Relaxed structures: InGaAlAs3

In InGaAlAs3, one Al atom in 4 was replaced by Ge or Sn. All runs used one cell of 24 atoms, in which the atoms and the lattice relaxed.

InGaAlAs3 (Pmm2), relaxed in PBE (CP2K):
{"group": "Pmm2", "cell": {"a": 4.166, "b": 12.507, "c": 5.896}, "sites": [["Al", "2g", 0, 0.1686, 0.0004], ["As", "1a", 0, 0, 0.2222], ["As", "1d", 0.5, 0.5, 0.7237], ["As", "2g", 0, 0.3246, 0.261], ["As", "2h", 0.5, 0.1747, 0.7653], ["Ga", "2h", 0.5, 0.3308, 0.5], ["In", "1b", 0, 0.5, 0.0002], ["In", "1c", 0.5, 0, 0.501]]}

Ge substituting for Al in InGaAlAs3 (Pmm2), 1 in 4, relaxed in LDA (GPAW):
24
Lattice="2.4591 4.0799 -5.2167 2.4591 -4.0799 -5.2167 -11.1304 0 -5.2557" pbc="T T T"
Al -2.535 0 -13.909
As -4.918 0 -13.416
Ga -5.578 -2.026 -12.192
Al 1.242 0 -12.168
Ga -5.578 2.026 -12.192
As -1.187 0 -11.884
In -1.865 -2.028 -10.427
In 4.909 0 -10.428
In -1.865 2.028 -10.427
As -4.45 -2.076 -10.011
As 2.342 0 -9.988
As -4.45 2.076 -10.011
Ge -4.983 0 -8.729
As -0.571 -2.043 -8.16
As -7.397 0 -8.204
As -0.571 2.043 -8.16
Al -1.205 0 -6.963
As 3.13 -2.048 -6.651
As -3.642 0 -6.651
As 3.13 2.048 -6.651
In 2.443 0 -5.235
As -0.126 0 -4.778
Ga -0.64 -2.038 -3.5
Ga -0.64 2.038 -3.5

Sn substituting for Al in InGaAlAs3 (Pmm2), 1 in 4, relaxed in LDA (GPAW):
24
Lattice="2.474 4.0926 -5.2494 2.474 -4.0926 -5.2494 -11.2231 0 -5.3008" pbc="T T T"
Al -2.571 0 -14.009
As -4.974 0 -13.524
Ga -5.674 -2.024 -12.297
Ga -5.674 2.024 -12.297
Al 1.243 0 -12.242
As -1.204 0 -11.977
In -1.849 -2.021 -10.477
In 4.929 0 -10.497
In -1.849 2.021 -10.477
As -4.453 -2.162 -10.163
As -4.453 2.162 -10.163
As 2.349 0 -10.053
Ga 1.824 -2.042 -8.769
Sn -5.028 0 -8.777
Ga 1.824 2.042 -8.769
As -7.593 0 -8.278
As -0.571 -2.045 -8.197
As -0.571 2.045 -8.197
Al -1.169 0 -6.985
As 3.127 -2.048 -6.69
As 3.127 2.048 -6.69
As -3.579 0 -6.596
In 2.41 0 -5.29
As -0.139 0 -4.786
